Relaxed structures: Ta3Mo3Al2C4

One point defect at a time was put into Ta3Mo3Al2C4: Mo vacancy (3-fold site); Ta vacancy (3-fold site). The perfect cell has 48 atoms. Its lattice was held, and the atoms relaxed.

Ta3Mo3Al2C4 (P-3m1), relaxed in PBEsol:
{"group": "P-3m1", "cell": {"a": 3.056, "c": 18.728}, "sites": [["Al", "2c", 0, 0, 0.2429], ["C", "2d", "1/3", "2/3", 0.5702], ["C", "2d", "1/3", "2/3", 0.9312], ["Mo", "1a", 0, 0, 0], ["Mo", "2d", "1/3", "2/3", 0.128], ["Ta", "1b", 0, 0, 0.5], ["Ta", "2d", "1/3", "2/3", 0.3627]]}

Ta3Mo3Al2C4 (P-3m1), relaxed in r2SCAN+SOC:
{"group": "P-3m1", "cell": {"a": 3.069, "c": 18.817}, "sites": [["Al", "2c", 0, 0, 0.2432], ["C", "2d", "1/3", "2/3", 0.5699], ["C", "2d", "1/3", "2/3", 0.9308], ["Mo", "1a", 0, 0, 0], ["Mo", "2d", "1/3", "2/3", 0.1286], ["Ta", "1b", 0, 0, 0.5], ["Ta", "2d", "1/3", "2/3", 0.3626]]}

A neutral Mo vacancy (3-fold site) in Ta3Mo3Al2C4 (P-3m1), 48-atom cell, relaxed in r2SCAN:
{"group": "P3m1", "cell": {"a": 6.141, "c": 18.818}, "sites": [["Al", "1c", "2/3", "1/3", 0.2405], ["Al", "1c", "2/3", "1/3", 0.7565], ["Al", "3d", 0.1616, 0.3231, 0.2413], ["Al", "3d", 0.1683, 0.3366, 0.7568], ["C", "1a", 0, 0, 0.5691], ["C", "1a", 0, 0, 0.9311], ["C", "1b", "1/3", "2/3", 0.0689], ["C", "1b", "1/3", "2/3", 0.4288], ["C", "3d", 0.3224, 0.1612, 0.0733], ["C", "3d", 0.3336, 0.1668, 0.4291], ["C", "3d", 0.5002, 0.0003, 0.5692], ["C", "3d", 0.5005, 0.001, 0.933], ["Mo", "1b", "1/3", "2/3", 0.8726], ["Mo", "1c", "2/3", "1/3", 0.0053], ["Mo", "3d", 0.1575, 0.315, 0.0047], ["Mo", "3d", 0.336, 0.168, 0.8702], ["Mo", "3d", 0.5033, 0.0066, 0.1256], ["Ta", "1a", 0, 0, 0.3604], ["Ta", "1b", "1/3", "2/3", 0.6365], ["Ta", "1c", "2/3", "1/3", 0.4995], ["Ta", "3d", 0.1666, 0.3331, 0.4987], ["Ta", "3d", 0.3332, 0.1666, 0.6371], ["Ta", "3d", 0.5, 0.0001, 0.3619]]}

A neutral Mo vacancy (3-fold site) in Ta3Mo3Al2C4 (P-3m1), 48-atom cell, relaxed in PBEsol:
{"group": "P3m1", "cell": {"a": 6.112, "c": 18.728}, "sites": [["Al", "1c", "2/3", "1/3", 0.2404], ["Al", "1c", "2/3", "1/3", 0.7568], ["Al", "3d", 0.1612, 0.3224, 0.2406], ["Al", "3d", 0.1679, 0.3358, 0.7571], ["C", "1a", 0, 0, 0.5693], ["C", "1a", 0, 0, 0.9315], ["C", "1b", "1/3", "2/3", 0.0686], ["C", "1b", "1/3", "2/3", 0.4286], ["C", "3d", 0.321, 0.1605, 0.0732], ["C", "3d", 0.3336, 0.1668, 0.4287], ["C", "3d", 0.5001, 0.0003, 0.5694], ["C", "3d", 0.5007, 0.0014, 0.9335], ["Mo", "1b", "1/3", "2/3", 0.873], ["Mo", "1c", "2/3", "1/3", 0.0054], ["Mo", "3d", 0.1589, 0.3178, 0.0041], ["Mo", "3d", 0.3358, 0.1679, 0.8711], ["Mo", "3d", 0.503, 0.006, 0.1255], ["Ta", "1a", 0, 0, 0.3605], ["Ta", "1b", "1/3", "2/3", 0.6365], ["Ta", "1c", "2/3", "1/3", 0.4994], ["Ta", "3d", 0, 0.5, 0.3618], ["Ta", "3d", 0.1666, 0.3332, 0.4987], ["Ta", "3d", 0.3333, 0.1666, 0.6369]]}

A neutral Mo vacancy (3-fold site) in Ta3Mo3Al2C4 (P-3m1), 48-atom cell, relaxed in r2SCAN+SOC:
{"group": "P3m1", "cell": {"a": 6.139, "c": 18.817}, "sites": [["Al", "1a", 0, 0, 0.2406], ["Al", "1a", 0, 0, 0.7564], ["Al", "3d", 0.0101, 0.505, 0.2414], ["Al", "3d", 0.5016, 0.0033, 0.7567], ["C", "1b", "1/3", "2/3", 0.5691], ["C", "1b", "1/3", "2/3", 0.931], ["C", "1c", "2/3", "1/3", 0.0688], ["C", "1c", "2/3", "1/3", 0.4289], ["C", "3d", 0.1665, 0.333, 0.4291], ["C", "3d", 0.1721, 0.3443, 0.0734], ["C", "3d", 0.3323, 0.1662, 0.933], ["C", "3d", 0.333, 0.1665, 0.5691], ["Mo", "1a", 0, 0, 0.0053], ["Mo", "1c", "2/3", "1/3", 0.8726], ["Mo", "3d", 0.0186, 0.5093, 0.0047], ["Mo", "3d", 0.1653, 0.3306, 0.8701], ["Mo", "3d", 0.3268, 0.1634, 0.1257], ["Ta", "1a", 0, 0, 0.4995], ["Ta", "1b", "1/3", "2/3", 0.3605], ["Ta", "1c", "2/3", "1/3", 0.6364], ["Ta", "3d", 0.0002, 0.5001, 0.4987], ["Ta", "3d", 0.1667, 0.3334, 0.637], ["Ta", "3d", 0.3332, 0.1666, 0.362]]}

A neutral Ta vacancy (3-fold site) in Ta3Mo3Al2C4 (P-3m1), 48-atom cell, relaxed in r2SCAN (doubtful: the cells may differ in a second way, such as a distortion that only some of them made, so their differences needn't come from the stated change):
{"group": "P3m1", "cell": {"a": 6.141, "c": 18.818}, "sites": [["Al", "1b", "1/3", "2/3", 0.2433], ["Al", "1b", "1/3", "2/3", 0.7538], ["Al", "3d", 0.3247, 0.1624, 0.7541], ["Al", "3d", 0.3343, 0.1671, 0.2444], ["C", "1a", 0, 0, 0.0678], ["C", "1a", 0, 0, 0.4301], ["C", "1c", "2/3", "1/3", 0.5729], ["C", "1c", "2/3", "1/3", 0.9256], ["C", "3d", 0.0062, 0.5031, 0.0698], ["C", "3d", 0.1646, 0.3293, 0.9318], ["C", "3d", 0.1682, 0.3365, 0.5708], ["C", "3d", 0.5008, 0.0015, 0.4306], ["Mo", "1a", 0, 0, 0.8742], ["Mo", "1b", "1/3", "2/3", 0.9931], ["Mo", "1c", "2/3", "1/3", 0.13], ["Mo", "3d", 0.0042, 0.5021, 0.8701], ["Mo", "3d", 0.1668, 0.3336, 0.1293], ["Mo", "3d", 0.3591, 0.1795, 0.0013], ["Ta", "1b", "1/3", "2/3", 0.4938], ["Ta", "1c", "2/3", "1/3", 0.3655], ["Ta", "3d", 0.0091, 0.5046, 0.6339], ["Ta", "3d", 0.1666, 0.3332, 0.3638], ["Ta", "3d", 0.3311, 0.1655, 0.5042]]}

A neutral Ta vacancy (3-fold site) in Ta3Mo3Al2C4 (P-3m1), 48-atom cell, relaxed in r2SCAN+SOC (doubtful: the cells may differ in a second way, such as a distortion that only some of them made, so their differences needn't come from the stated change):
{"group": "P3m1", "cell": {"a": 6.139, "c": 18.817}, "sites": [["Al", "1b", "1/3", "2/3", 0.2434], ["Al", "1b", "1/3", "2/3", 0.7537], ["Al", "3d", 0.325, 0.1625, 0.754], ["Al", "3d", 0.3343, 0.1671, 0.2445], ["C", "1a", 0, 0, 0.0678], ["C", "1a", 0, 0, 0.4302], ["C", "1c", "2/3", "1/3", 0.5729], ["C", "1c", "2/3", "1/3", 0.9255], ["C", "3d", 0.0063, 0.5031, 0.0698], ["C", "3d", 0.1646, 0.3292, 0.9317], ["C", "3d", 0.1682, 0.3364, 0.5708], ["C", "3d", 0.5008, 0.0016, 0.4306], ["Mo", "1a", 0, 0, 0.874], ["Mo", "1b", "1/3", "2/3", 0.993], ["Mo", "1c", "2/3", "1/3", 0.13], ["Mo", "3d", 0.0041, 0.5021, 0.87], ["Mo", "3d", 0.1668, 0.3335, 0.1294], ["Mo", "3d", 0.3592, 0.1796, 0.0014], ["Ta", "1b", "1/3", "2/3", 0.4939], ["Ta", "1c", "2/3", "1/3", 0.3655], ["Ta", "3d", 0.0091, 0.5046, 0.6338], ["Ta", "3d", 0.1666, 0.3332, 0.3639], ["Ta", "3d", 0.3311, 0.1655, 0.5042]]}
